Relaxed structures from a DFT study of interstitial Pd in MgO (Fm-3m)

They can include metastable forms and reference structures, such as a clean host or a free molecule. Learned potentials proposed many of the starting structures, and made any amorphous part.

A periodic cell (Mg80O80Pd, charge +3, atomic moments summing to 0.9 μB), relaxed in r2SCAN:
161
Lattice="-4.204 8.408 8.408 -8.408 8.408 -4.204 -4.204 -8.408 8.408" pbc="T T T"
O -6.295 6.287 -2.157
Mg -8.419 6.308 -2.114
O -8.403 8.401 -2.116
O -4.206 2.119 0.002
Mg -2.1 2.116 -0.004
Mg -8.408 4.224 -0.009
O -6.289 4.219 -0.003
Mg -4.194 4.208 0.007
Mg -10.492 6.285 -0.005
O -8.392 6.292 -0.022
Mg -6.304 6.308 0.005
O -10.499 8.362 -0.012
Mg -8.39 8.364 -0.012
Mg -10.48 10.387 -0.02
O -10.481 12.63 0.214
Mg -11.041 12.065 2.044
O -4.145 0.047 2.109
Mg -2.078 -0.006 2.092
Mg -6.126 0.19 2.101
O -2.085 2.139 2.135
O -10.521 2.162 2.101
Mg -8.408 2.204 2.105
O -6.263 2.172 2.107
Mg -4.156 2.152 2.113
Mg -10.514 4.219 2.103
O -8.406 4.228 2.097
Mg -6.309 4.235 2.098
O -4.163 4.222 2.136
O -10.511 6.282 2.107
Mg -8.403 6.29 2.102
O -6.3 6.299 2.099
Mg -10.51 8.306 2.1
O -8.396 8.347 2.103
Mg -6.282 8.374 2.104
O -10.526 10.298 2.103
Mg -8.37 10.352 2.103
O -10.406 12.718 3.831
Mg -6.198 -2.131 4.222
O -4.17 -2.112 4.209
O -6.322 -0.014 4.16
Mg -4.176 -0.03 4.203
O -10.513 0.054 4.21
Mg -8.437 0.122 4.224
Mg -10.527 2.145 4.216
O -8.418 2.147 4.216
Mg -6.334 2.132 4.205
O -4.187 2.116 4.248
O -10.525 4.217 4.227
Mg -8.426 4.224 4.209
O -6.339 4.214 4.199
Mg -4.311 4.233 4.187
Mg -10.509 6.285 4.214
O -8.423 6.301 4.222
Mg -6.335 6.32 4.199
O -4.24 6.308 4.199
O -10.531 8.353 4.226
Mg -8.408 8.368 4.22
O -6.32 8.404 4.208
Mg -10.486 10.375 4.206
O -12.582 10.518 4.162
O -8.417 10.459 4.212
Mg -12.62 6.293 6.248
O -12.565 12.616 6.242
Mg -6.295 -4.213 6.309
O -4.209 -4.197 6.31
Mg -8.425 -2.116 6.324
O -6.346 -2.121 6.273
Mg -4.2 -2.133 6.31
Mg -6.354 -0.05 6.296
O -4.246 -0.07 6.301
Mg -10.521 0.016 6.31
O -8.424 -0.038 6.273
Mg -4.384 1.912 6.308
Mg -12.601 2.085 6.302
O -10.514 2.108 6.319
Mg -8.431 2.107 6.316
O -6.364 2.054 6.299
Mg -10.499 4.201 6.317
O -8.427 4.21 6.315
Mg -6.391 4.202 6.303
O -4.396 4.185 6.301
Mg -8.414 6.311 6.315
O -6.352 6.324 6.307
Mg -4.345 6.352 6.301
O -12.61 8.38 6.344
Mg -10.516 8.389 6.328
O -8.431 8.41 6.326
Mg -6.327 8.435 6.306
Mg -12.606 10.528 6.284
O -10.512 10.537 6.269
Mg -8.407 10.498 6.309
O -8.434 12.622 6.257
O -12.623 4.223 6.361
O -10.556 6.301 6.37
Mg -10.501 12.624 6.365
Mg -4.232 -8.367 8.397
O -4.215 -6.279 8.422
O -6.312 -4.193 8.412
Mg -4.205 -4.207 8.404
O -8.402 -2.114 8.404
Mg -6.315 -2.107 8.402
O -4.22 -2.118 8.412
O -10.499 -0.028 8.395
Mg -8.41 -0.014 8.412
O -6.304 -0.017 8.406
Mg -4.216 -0.04 8.413
O -12.608 2.047 8.402
Mg -10.482 2.061 8.419
O -8.403 2.078 8.405
Mg -6.332 2.087 8.409
Mg -12.503 4.078 8.394
O -10.471 4.201 8.415
Mg -8.39 4.188 8.409
O -6.334 4.192 8.406
Mg -4.317 4.228 8.395
Mg -10.396 6.282 8.421
O -8.379 6.318 8.41
Mg -6.323 6.321 8.407
O -4.242 6.308 8.402
O -10.539 8.399 8.45
Mg -8.381 8.423 8.407
O -6.31 8.432 8.412
O -14.704 8.458 8.4
Mg -12.635 8.542 8.407
Mg -10.498 10.55 8.403
O -12.59 10.565 8.386
O -14.698 12.616 8.39
O -12.714 6.199 8.781
Mg -6.288 -4.191 10.491
Mg -8.418 -2.094 10.507
O -8.386 -0.019 10.513
Mg -6.306 0.011 10.507
O -10.462 2.039 10.51
Mg -8.386 2.074 10.511
O -6.282 2.1 10.49
O -12.317 3.892 10.513
Mg -10.368 4.157 10.516
O -8.361 4.185 10.509
Mg -6.299 4.198 10.502
Pd -13.664 5.257 10.51
O -10.318 6.325 10.516
Mg -8.323 6.307 10.513
O -6.287 6.3 10.501
O -15.009 6.617 10.507
Mg -14.752 8.565 10.509
O -12.595 8.621 10.51
O -6.28 -2.113 10.56
Mg -12.082 6.854 10.568
O -12.64 6.287 12.398
Mg -6.417 -1.989 12.594
Mg -8.436 0.027 12.618
Mg -10.481 2.075 12.607
O -8.393 2.106 12.609
Mg -6.305 2.142 12.596
Mg -12.5 4.091 12.631
O -10.474 4.202 12.617
Mg -8.378 4.19 12.617
Mg -14.822 6.431 12.626
O -8.455 0.063 14.714
O -10.532 2.12 14.712
Mg -8.431 2.136 14.713

A periodic cell (Mg80O80Pd, charge +1, atomic moments summing to 1 μB), relaxed in r2SCAN:
161
Lattice="-4.204 8.408 8.408 -8.408 8.408 -4.204 -4.204 -8.408 8.408" pbc="T T T"
Mg -8.434 6.288 -2.117
O -6.357 6.291 -2.113
O -8.444 8.406 -2.129
O -4.198 2.124 -0.012
Mg -2.109 2.121 -0.011
Mg -8.418 4.2 -0.004
O -6.309 4.219 -0.005
Mg -4.209 4.228 -0.002
Mg -10.5 6.29 -0.01
O -8.431 6.297 -0.003
Mg -6.369 6.288 -0.008
O -10.479 8.407 -0.035
Mg -8.46 8.406 -0.006
Mg -10.501 10.523 -0.011
O -4.168 -0.001 2.046
Mg -2.082 -0.002 2.05
O -10.519 2.11 2.094
Mg -8.412 2.114 2.075
O -6.298 2.117 2.066
Mg -4.198 2.119 2.069
O -2.109 2.113 2.088
Mg -10.504 4.2 2.103
O -8.405 4.208 2.094
Mg -6.311 4.216 2.088
O -4.209 4.214 2.104
O -10.491 6.297 2.101
Mg -8.422 6.29 2.109
O -6.323 6.325 2.118
Mg -10.461 8.407 2.105
O -8.442 8.408 2.133
O -10.487 10.521 2.101
Mg -8.421 10.523 2.108
Mg -10.501 12.618 2.103
Mg -6.453 8.402 2.257
O -6.267 0.003 4.028
Mg -4.061 -0.006 4.046
Mg -6.307 -2.121 4.138
O -10.587 0 4.126
Mg -8.446 -0.002 4.071
Mg -6.313 2.142 4.116
O -2.109 -4.2 4.208
O -4.191 -2.083 4.184
Mg -10.53 2.094 4.181
O -8.406 2.11 4.156
O -4.196 2.082 4.189
Mg -12.598 4.202 4.206
O -10.504 4.193 4.202
Mg -8.412 4.196 4.194
O -6.305 4.196 4.198
Mg -4.204 4.199 4.209
O -2.111 4.198 4.21
O -12.564 6.29 4.211
Mg -10.487 6.288 4.215
O -8.406 6.293 4.216
Mg -6.316 6.288 4.232
O -4.216 6.295 4.231
O -10.478 8.407 4.227
O -12.57 10.519 4.206
Mg -10.488 10.525 4.216
O -8.404 10.521 4.213
Mg -12.607 12.606 4.207
O -10.506 12.619 4.2
Mg -12.487 8.406 4.251
Mg -8.432 8.407 4.252
O -6.345 8.408 4.256
Mg -5.84 0.083 5.833
O -8.732 -0.005 5.977
Mg -8.499 -2.124 6.213
Mg -8.469 2.081 6.242
O -8.408 -4.167 6.302
Mg -6.304 -4.181 6.305
O -4.204 -4.189 6.307
Mg -4.145 -2.119 6.311
O -6.257 -2.05 6.254
Mg -10.639 -0.002 6.255
O -4.039 0.004 6.275
O -6.262 2.05 6.258
Mg -12.638 2.117 6.29
O -10.556 2.111 6.299
Mg -4.126 2.141 6.315
O -12.62 4.211 6.306
Mg -10.518 4.198 6.299
O -8.406 4.157 6.306
Mg -6.308 4.179 6.306
O -4.204 4.192 6.306
Mg -12.587 6.311 6.331
O -10.491 6.29 6.312
Mg -8.405 6.284 6.314
O -6.316 6.282 6.313
Mg -4.218 6.292 6.31
Mg -10.485 8.407 6.338
O -8.408 8.407 6.321
Mg -6.323 8.407 6.319
Mg -12.596 10.501 6.325
O -10.493 10.523 6.31
Mg -8.404 10.529 6.313
O -12.623 12.6 6.304
Mg -10.528 12.611 6.3
O -12.539 8.406 6.379
Pd -7.358 -0.129 7.355
O -4.224 -6.293 8.4
O -6.309 -4.167 8.408
O -10.678 0.004 8.434
O -12.639 2.112 8.405
Mg -10.592 2.139 8.394
Mg -12.625 4.21 8.404
O -10.514 4.191 8.405
Mg -8.411 4.179 8.404
O -6.313 4.156 8.405
Mg -14.716 6.294 8.429
O -12.606 6.296 8.413
Mg -10.5 6.291 8.4
O -8.402 6.282 8.397
Mg -6.313 6.284 8.397
O -4.227 6.289 8.398
O -14.715 8.407 8.443
Mg -12.589 8.408 8.42
O -10.483 8.407 8.408
Mg -8.395 8.407 8.391
O -6.31 8.407 8.388
Mg -4.233 8.407 8.372
Mg -14.713 10.522 8.43
O -12.607 10.518 8.412
Mg -10.501 10.524 8.398
O -8.462 -2.051 8.458
Mg -6.218 -2.124 8.498
O -8.456 2.048 8.452
Mg -6.249 2.08 8.468
O -5.986 -0.005 8.733
Mg -8.877 0.08 8.877
Mg -10.489 8.408 10.44
Mg -6.307 -4.203 10.524
O -10.521 2.081 10.522
O -12.606 4.198 10.501
Mg -10.514 4.198 10.502
O -8.413 4.196 10.512
Mg -6.306 4.195 10.516
O -14.723 6.296 10.5
Mg -12.613 6.294 10.484
O -10.5 6.292 10.479
Mg -8.401 6.288 10.479
O -6.312 6.292 10.495
Mg -14.74 8.408 10.493
O -12.614 8.407 10.47
Mg -8.411 -2.121 10.572
O -6.307 -2.117 10.558
Mg -6.272 -0.003 10.639
Mg -8.405 2.142 10.593
O -6.312 2.109 10.554
O -8.449 0.005 10.682
Mg -10.519 2.118 12.641
O -8.42 2.119 12.644
Mg -12.614 4.206 12.595
O -10.509 4.213 12.607
Mg -8.407 4.216 12.623
Mg -14.742 6.311 12.583
O -12.613 6.292 12.56
Mg -8.432 0 12.678
O -8.439 -0.001 14.71
O -10.518 2.124 14.722
Mg -8.42 2.116 14.721

A periodic cell (Mg39O39Pd), relaxed in r2SCAN:
79
Lattice="-6.306 4.204 6.306 -6.306 -6.306 4.204 6.306 4.204 6.306" pbc="T T T"
O -2.105 -2.132 2.116
O 0.044 -0.003 2.104
Mg -2.082 -0.018 2.185
Mg -4.622 -0.425 4.016
Mg -1.648 2.528 3.967
Mg -4.188 -4.246 4.211
O -4.236 -2.246 4.214
Mg -2.062 -2.21 4.233
O -1.759 -0.33 4.23
Mg 0.122 -0.037 4.226
O 0.16 2.132 4.199
Mg 2.154 2.107 4.222
Pd -3.132 1.058 4.469
Mg -6.212 -4.238 6.249
O -4.173 -4.213 6.316
O -6.307 -2.119 6.322
Mg -4.181 -2.12 6.334
O -2.096 -2.141 6.343
Mg -6.318 0.012 6.336
O 0.049 0 6.341
O -6.341 2.099 6.349
Mg 0.027 2.094 6.329
O 2.119 2.078 6.311
Mg -2.099 4.208 6.316
Mg 2.118 4.186 6.332
Mg 6.292 4.19 6.312
O -4.282 -0.085 6.402
Mg -2.029 -0.06 6.365
Mg -4.262 2.151 6.364
O -2.004 2.176 6.412
O 4.2 4.191 6.354
Mg -0.069 4.199 8.35
O -4.161 -2.098 8.443
Mg -2.105 -2.093 8.436
O -8.361 -1.969 8.399
Mg -6.169 -1.982 8.428
Mg -8.381 0.027 8.419
O -6.286 0.025 8.438
Mg -4.179 0.017 8.431
O -2.1 0.006 8.43
Mg -0.003 -0.003 8.421
Mg 2.115 2.027 8.362
Mg -6.3 2.104 8.447
O -4.195 2.105 8.422
Mg -2.1 2.105 8.418
O 2.018 4.107 8.362
Mg -4.183 4.197 8.418
O -2.113 4.216 8.422
O 0.013 2.09 8.454
O -10.503 -2.081 10.536
O -6.292 -2.098 10.49
O -8.393 -0.025 10.525
Mg -6.272 -0.011 10.538
O -4.181 -0.031 10.549
Mg -2.114 -0.036 10.523
O 0.003 -0.037 10.506
O -6.224 2.025 10.534
Mg -0.111 1.975 10.53
Mg -4.191 2.061 10.526
O -2.127 2.087 10.501
O -4.17 4.191 10.519
Mg -2.134 4.202 10.51
O -0.137 4.155 10.517
O -2.117 6.307 10.534
Mg -0.107 6.326 10.528
O 1.772 6.617 10.534
O -2.002 0.075 12.548
Mg -8.406 -0.007 12.625
O -6.329 -0.026 12.617
Mg -6.288 2.083 12.63
O -4.183 2.117 12.614
Mg -2.115 2.173 12.556
Mg -4.19 4.197 12.619
O -2.102 4.216 12.616
Mg -2.101 6.308 12.645
Mg -4.208 -0.009 12.693
O -6.376 2.161 14.728
Mg -4.228 2.189 14.724
O -4.193 4.2 14.72

A periodic cell (Mg39O39Pd, charge +4, net moment 2 μB), relaxed in HSE06:
79
Lattice="-6.306 4.204 6.306 -6.306 -6.306 4.204 6.306 4.204 6.306" pbc="T T T"
Mg -2.018 -0.108 2.009
O -2.097 -2.113 2.096
O 0.018 -0.01 2.092
Mg -4.767 -0.539 4.12
Mg -4.211 -4.263 4.189
O -4.24 -2.289 4.193
Mg -2.069 -2.228 4.195
O -1.835 -0.25 4.192
Mg 0.144 -0.025 4.199
Pd -3.151 1.05 4.188
O 0.21 2.129 4.189
Mg 2.174 2.103 4.186
Mg -1.542 2.637 4.256
O -4.073 0.139 5.866
O -2.135 2.071 6.061
Mg -6.192 -4.258 6.304
O -4.171 -4.237 6.285
Mg -4.157 -2.206 6.272
O -6.307 -2.104 6.29
O -2.102 -2.099 6.276
O 0.027 0.023 6.295
Mg -6.423 0.051 6.276
O -6.326 2.108 6.284
Mg 0.113 2.093 6.326
O 2.129 2.144 6.331
Mg -1.989 -0.067 6.364
Mg -4.29 2.207 6.367
O -8.542 -4.346 6.713
O -4.146 -2.012 8.335
O -6.222 0.052 8.337
Mg -2.098 -2.098 8.377
O -8.374 -1.919 8.387
Mg -6.124 -1.921 8.357
O -2.118 0.039 8.359
Mg 0.001 -0.004 8.396
Mg -8.403 0.055 8.391
Mg 2.124 2.011 8.386
Mg -6.29 2.103 8.416
O -4.176 2.087 8.368
Mg -2.117 2.108 8.439
O -0.017 2.117 8.417
Mg -4.187 4.2 8.396
O -2.131 4.159 8.352
Mg -0.115 4.21 8.356
Mg -4.169 0.052 8.467
O 2.133 4.233 8.622
Mg -4.191 -2.111 10.447
Mg -2.139 -0.055 10.418
O -10.517 -2.094 10.484
O -6.291 -2.12 10.469
O -2.132 -2.09 10.519
Mg -0.018 -2.106 10.47
Mg -8.432 -2.014 10.501
O -0.086 -0.055 10.55
O -8.385 -0.013 10.492
Mg -6.309 0.001 10.491
O -4.189 -0.042 10.527
Mg -0.184 1.919 10.529
O -6.258 2.062 10.5
Mg -4.21 2.095 10.51
O -4.174 4.183 10.5
Mg -2.177 4.2 10.496
O -0.212 4.174 10.493
O -2.135 6.324 10.488
Mg -0.146 6.329 10.483
O 1.832 6.553 10.491
O -2.161 2.01 10.551
Mg -4.319 0.065 12.522
Mg -8.415 -0.012 12.588
O -6.336 -0.026 12.591
Mg -6.307 2.1 12.596
O -4.206 2.096 12.611
Mg -2.151 2.203 12.614
Mg -4.199 4.213 12.604
O -2.137 4.234 12.601
Mg -2.12 6.307 12.592
O -6.356 2.139 14.692
Mg -4.238 2.225 14.692
O -4.229 4.214 14.7

A periodic cell (Mg39O39Pd, charge +3, net moment 1 μB), relaxed in HSE06:
79
Lattice="-6.306 4.204 6.306 -6.306 -6.306 4.204 6.306 4.204 6.306" pbc="T T T"
O -2.101 -2.13 2.091
Mg -2.001 -0.113 2.075
O 0.04 -0.007 2.078
Mg -4.754 -0.527 4.122
Mg -4.212 -4.261 4.188
O -4.25 -2.289 4.192
Mg -2.063 -2.212 4.196
O -1.805 -0.276 4.19
Mg 0.131 -0.032 4.191
Pd -3.151 1.045 4.188
O 0.211 2.14 4.189
Mg 2.176 2.106 4.191
Mg -1.552 2.624 4.254
O -4.087 0.126 5.882
O -2.12 2.083 6.074
Mg -6.199 -4.257 6.304
O -4.172 -4.229 6.287
Mg -4.155 -2.195 6.272
O -6.307 -2.104 6.29
O -2.103 -2.123 6.289
Mg -1.985 -0.084 6.302
Mg -6.416 0.049 6.277
O 0.041 0.024 6.302
O -6.348 2.106 6.298
Mg 0.107 2.091 6.324
O 2.129 2.142 6.33
Mg -4.308 2.212 6.303
O 4.175 4.217 6.334
O -8.53 -4.331 6.698
O -4.145 -2.015 8.345
O -6.22 0.045 8.34
O -2.121 0.034 8.348
O -4.177 2.086 8.349
Mg -2.099 -2.095 8.376
O -8.364 -1.92 8.388
Mg -6.124 -1.931 8.365
Mg -0.007 -0.006 8.388
Mg -8.403 0.053 8.392
Mg 2.125 2.014 8.387
Mg -6.285 2.101 8.404
Mg -2.124 2.099 8.4
O -0.022 2.112 8.411
Mg -4.192 4.198 8.384
O -2.131 4.161 8.352
Mg -0.11 4.212 8.358
Mg -4.165 0.053 8.452
O 2.116 4.221 8.608
Mg -2.143 -0.056 10.434
O -10.513 -2.078 10.489
O -6.287 -2.115 10.475
Mg -4.184 -2.102 10.486
Mg -0.023 -2.104 10.482
Mg -8.433 -2.015 10.499
O -8.387 -0.008 10.49
Mg -6.301 0.003 10.498
O -4.187 -0.037 10.537
O -0.089 -0.048 10.546
Mg -0.184 1.928 10.521
O -2.163 2.012 10.541
O -6.246 2.05 10.493
Mg -4.209 2.092 10.511
O -4.176 4.188 10.491
Mg -2.177 4.197 10.492
O -0.212 4.163 10.493
O -2.131 6.32 10.498
Mg -0.133 6.335 10.491
O 1.804 6.579 10.492
Mg -8.414 -0.007 12.591
O -6.35 -0.027 12.585
Mg -4.324 0.081 12.583
Mg -6.307 2.101 12.596
O -4.205 2.12 12.598
Mg -2.152 2.193 12.614
Mg -4.201 4.208 12.601
O -2.136 4.226 12.599
Mg -2.116 6.31 12.605
O -6.368 2.15 14.699
Mg -4.245 2.21 14.691
O -4.227 4.21 14.702

A periodic cell (Mg39O39Pd, charge +2), relaxed in HSE06:
79
Lattice="-6.306 4.204 6.306 -6.306 -6.306 4.204 6.306 4.204 6.306" pbc="T T T"
O -2.113 -2.061 2.105
O 0.025 0.046 2.18
Mg -1.963 0.027 2.251
Mg -4.236 -4.211 4.202
O -4.208 -2.102 4.197
Mg -2.113 -2.102 4.202
Mg 0.015 -0.055 4.25
Mg -4.22 0.003 4.242
O -2.044 0.055 4.24
O -4.249 2.101 4.211
Mg -2.2 2.131 4.244
Mg 2.189 2.092 4.153
O 0.093 2.488 4.323
O -6.37 -2.099 6.137
Mg -6.287 -4.175 6.241
Mg -4.188 -2.109 6.199
O -2.061 -2.098 6.245
Mg -6.318 0.041 6.217
O -4.23 -4.205 6.287
O -4.229 0.003 6.268
Mg -2.108 -0.007 6.303
O -0.004 0.034 6.291
O -6.309 2.096 6.306
Mg -4.241 2.099 6.301
O -2.161 2.092 6.307
Mg -6.268 4.2 6.312
O -4.252 4.196 6.32
Mg -2.247 4.205 6.336
O 4.365 4.196 6.338
Mg -0.088 2.091 6.408
O 2.159 2.109 6.377
O -0.322 4.204 6.582
Mg 2.584 4.02 6.789
Mg -6.837 -1.921 7.916
O -3.931 -2.103 8.122
O -6.412 -0.01 8.327
Mg -4.165 0.009 8.296
O -8.618 -2.097 8.366
Mg -2.006 -2.104 8.369
O -2.092 0.008 8.397
Mg -0.013 0.001 8.404
Mg -8.522 0.062 8.409
Mg -6.323 2.077 8.392
O -4.249 2.066 8.414
Mg -2.145 2.107 8.402
O -0.024 2.097 8.436
Mg -4.233 4.217 8.419
Mg 2.065 2.059 8.487
O -2.191 4.198 8.46
Mg -0.065 4.209 8.505
O 2.117 4.199 8.567
Pd -5.279 -2.103 9.455
O -4.345 -0.387 10.382
O -8.476 0.011 10.489
Mg -2.053 -0.032 10.46
O -0.004 -0.002 10.493
O -2.208 2.045 10.465
O -6.309 2.066 10.48
Mg -0.033 2.097 10.462
Mg -4.268 2.154 10.455
O -4.251 4.238 10.531
Mg -2.141 4.203 10.502
O -0.045 4.201 10.507
O -2.083 6.293 10.521
Mg -0.017 6.31 10.503
Mg -6.442 0.008 10.551
O -4.279 2.053 12.525
Mg -2.291 2.073 12.454
Mg -8.433 -0.001 12.607
O -6.33 -0.001 12.621
O -2.126 -0.001 12.607
Mg -6.326 2.087 12.591
Mg -4.235 4.227 12.618
O -2.14 4.16 12.599
Mg -2.037 6.241 12.6
Mg -4.272 -0.032 12.668
O -6.307 2.108 14.69
Mg -4.291 2.104 14.699
O -4.251 4.207 14.704

A periodic cell (Mg39O39Pd, charge +1, net moment 1 μB), relaxed in HSE06:
79
Lattice="-6.306 4.204 6.306 -6.306 -6.306 4.204 6.306 4.204 6.306" pbc="T T T"
O -2.097 -2.121 2.074
Mg -2.027 -0.06 2.083
O 0.045 0.002 2.06
Mg -4.207 -4.24 4.178
O -4.242 -2.254 4.182
Mg -2.058 -2.201 4.187
Mg -4.682 -0.461 4.179
O -1.77 -0.303 4.179
Mg 0.129 -0.029 4.181
Pd -3.149 1.057 4.184
O 0.178 2.147 4.177
Mg 2.16 2.118 4.186
Mg -1.616 2.575 4.169
O -4.242 -0.026 6.212
O -2.05 2.15 6.214
Mg -6.239 -4.227 6.257
O -4.18 -4.21 6.281
O -6.302 -2.096 6.28
Mg -4.174 -2.147 6.3
O -2.101 -2.121 6.291
Mg -2.026 -0.052 6.278
Mg -6.364 0.035 6.302
O 0.041 0.02 6.293
O -6.343 2.113 6.296
Mg 0.065 2.102 6.311
O 2.123 2.116 6.297
Mg -4.272 2.175 6.275
O 4.192 4.21 6.317
O -4.184 2.108 8.346
Mg -0.058 4.216 8.35
O -4.156 -2.058 8.384
Mg -2.105 -2.073 8.388
Mg -6.149 -1.951 8.38
O -8.362 -1.938 8.377
Mg -8.396 0.048 8.381
O -6.262 0.041 8.375
Mg -4.168 0.04 8.366
O -2.11 0.031 8.355
Mg -0.014 0.009 8.378
Mg -6.285 2.111 8.396
Mg -2.111 2.11 8.353
O -0.009 2.108 8.401
Mg 2.116 2.059 8.366
Mg -4.189 4.209 8.371
O -2.115 4.202 8.364
O 2.058 4.168 8.448
O -10.507 -2.07 10.486
O -6.289 -2.096 10.464
Mg -4.187 -2.098 10.513
Mg -0.013 -2.099 10.47
Mg -8.414 -2.047 10.499
O -8.392 -0.007 10.484
Mg -6.283 0.004 10.489
O -4.187 -0.019 10.511
Mg -2.13 -0.028 10.5
O -0.035 -0.029 10.491
O -6.227 2.043 10.485
Mg -0.149 1.964 10.486
Mg -4.193 2.084 10.478
O -2.142 2.07 10.482
O -4.172 4.2 10.478
Mg -2.152 4.2 10.476
O -0.17 4.171 10.485
O -2.126 6.322 10.49
Mg -0.121 6.347 10.482
O 1.778 6.621 10.484
Mg -8.41 0.003 12.584
O -6.339 -0.008 12.573
Mg -4.271 0.062 12.591
Mg -6.302 2.108 12.586
O -4.197 2.133 12.575
Mg -2.124 2.16 12.565
Mg -4.194 4.213 12.588
O -2.117 4.223 12.585
Mg -2.109 6.313 12.597
O -2.056 0.038 12.654
O -6.377 2.173 14.687
Mg -4.24 2.214 14.68
O -4.211 4.223 14.688

A periodic cell (Mg39O39Pd), relaxed in HSE06:
79
Lattice="-6.306 4.204 6.306 -6.306 -6.306 4.204 6.306 4.204 6.306" pbc="T T T"
O 0.157 -0.031 2.106
Mg -1.646 -0.428 2.338
Mg -4.209 0.007 4.123
Mg -2.081 2.122 4.121
Mg -4.191 -4.196 4.198
O -4.183 -2.116 4.203
O 0.044 2.105 4.203
Mg 2.123 2.108 4.194
O -4.285 2.195 4.244
Mg -2.116 -2.173 4.26
O -2.005 -0.072 4.263
Mg 0.095 0.035 4.26
O 4.3 4.131 6.203
Mg 2.045 4.155 6.249
Mg -6.187 -4.167 6.284
O -4.17 -4.191 6.297
O -8.069 -3.878 6.284
Mg -4.191 -2.062 6.291
O -2.126 -2.087 6.315
O -6.223 -2.025 6.282
Mg -6.272 0.011 6.278
O -4.181 0.031 6.266
Mg -2.115 0.037 6.292
O 0.002 0.037 6.309
O -6.292 2.098 6.325
Mg -4.187 2.119 6.278
O -2.106 2.115 6.256
Mg -0.013 2.116 6.3
O 2.109 2.082 6.279
Pd 3.175 5.248 8.14
O -8.41 -2.072 8.395
Mg -6.3 -2.104 8.369
O -4.195 -2.105 8.395
Mg -2.1 -2.105 8.4
Mg -8.381 -0.025 8.397
O -6.285 -0.024 8.378
Mg -4.178 -0.018 8.387
O -2.1 -0.006 8.387
Mg -0.003 0.004 8.395
O -8.36 1.972 8.417
Mg -6.168 1.98 8.387
O -0.07 2.043 8.394
Mg 2.078 2.018 8.398
O -4.162 2.097 8.372
Mg -2.105 2.093 8.38
O 1.776 3.898 8.387
Mg -4.154 4.199 8.39
O -2.117 4.202 8.384
Mg -0.103 4.184 8.391
O -4.281 0.084 10.417
O -10.494 -2.078 10.504
Mg -8.406 -2.103 10.478
O -6.339 -2.1 10.467
O -8.408 -0.012 10.507
Mg -6.316 -0.012 10.48
O 0.047 0 10.474
Mg -2.03 0.059 10.453
O -6.308 2.12 10.493
Mg -4.182 2.119 10.482
O -2.097 2.139 10.473
Mg 0.017 2.12 10.492
O -4.174 4.212 10.5
Mg -2.1 4.21 10.498
O -0.022 4.229 10.505
O -2.112 6.293 10.496
Mg -0.069 6.31 10.568
Mg -8.438 0.002 12.612
O -6.44 0.049 12.605
Mg -6.419 2.23 12.592
O -4.237 2.244 12.602
Mg -2.062 2.207 12.583
Mg -4.188 4.245 12.606
O -2.087 4.227 12.597
Mg -2.1 6.303 12.602
Mg -4.623 0.426 12.798
O -6.292 2.114 14.667
O -4.193 4.209 14.709
Mg -4.191 2.178 14.76
Mg -6.281 2.11 16.793

A periodic cell (Mg39O39Pd, charge -2), relaxed in HSE06:
79
Lattice="-6.306 4.204 6.306 -6.306 -6.306 4.204 6.306 4.204 6.306" pbc="T T T"
Mg -1.855 -0.235 1.868
O -2.075 -2.188 2.081
O 0.091 -0.041 2.066
Pd -3.156 1.052 3.165
Mg -4.208 -4.21 4.205
O -4.243 -2.19 4.248
Mg -2.103 -2.127 4.212
Mg 0.039 0.004 4.21
O 0.093 2.142 4.234
Mg 2.119 2.091 4.21
Mg -4.458 -0.247 4.431
Mg -1.849 2.341 4.436
O -1.827 -0.263 4.462
O -4.484 2.378 4.452
Mg -6.272 -4.212 6.293
O -4.202 -4.21 6.33
O -6.24 -2.041 6.318
Mg -6.355 0.013 6.348
Mg -2.102 0.016 6.329
O 2.137 2.035 6.252
Mg -4.204 2.111 6.317
Mg 2.102 4.192 6.287
O -2.139 -2.157 6.368
Mg -4.191 -2.144 6.359
O -4.234 -0.021 6.384
O 0.057 0.035 6.362
O -6.376 2.084 6.366
O -2.065 2.149 6.384
Mg 0.07 2.114 6.378
O 1.835 3.935 8.157
Mg -6.256 -2.056 8.392
O -4.189 -2.108 8.427
Mg -2.102 -2.104 8.401
O -8.379 -2.018 8.424
Mg -8.417 -0.001 8.405
O -6.306 -0.001 8.406
Mg -4.195 0 8.405
O -2.125 0 8.404
Mg -0.004 -0.001 8.404
O -0.058 2.04 8.441
Mg -6.259 2.056 8.418
O -4.189 2.106 8.383
Mg -2.101 2.103 8.408
Mg 2.098 2.065 8.421
Mg -4.187 4.212 8.396
O -2.106 4.229 8.409
Mg -0.036 4.192 8.411
O -2.068 -2.15 10.428
O -6.373 -2.088 10.446
O -4.231 0.015 10.428
O 0.054 -0.037 10.448
O -2.138 2.151 10.442
Mg -8.423 -2.048 10.548
O -8.423 0.019 10.513
Mg -6.352 -0.015 10.464
Mg -2.101 -0.019 10.476
O -6.236 2.034 10.491
Mg -0.075 2.023 10.521
Mg -4.191 2.138 10.453
O -4.2 4.206 10.481
Mg -2.121 4.194 10.498
O -0.094 4.167 10.547
O -2.108 6.278 10.504
Mg -0.041 6.315 10.501
O -10.476 -2.035 10.56
O -1.836 0.249 12.346
Mg -4.453 0.239 12.382
Mg -8.427 0.007 12.62
O -6.399 0.031 12.57
Mg -2.103 2.12 12.598
Mg -6.379 2.177 12.594
O -4.24 2.185 12.562
Mg -4.207 4.207 12.606
O -2.118 4.181 12.604
Mg -2.116 6.251 12.572
Mg -4.209 2.139 14.695
O -6.369 2.165 14.675
O -4.184 4.203 14.711
Mg -6.238 2.085 16.738
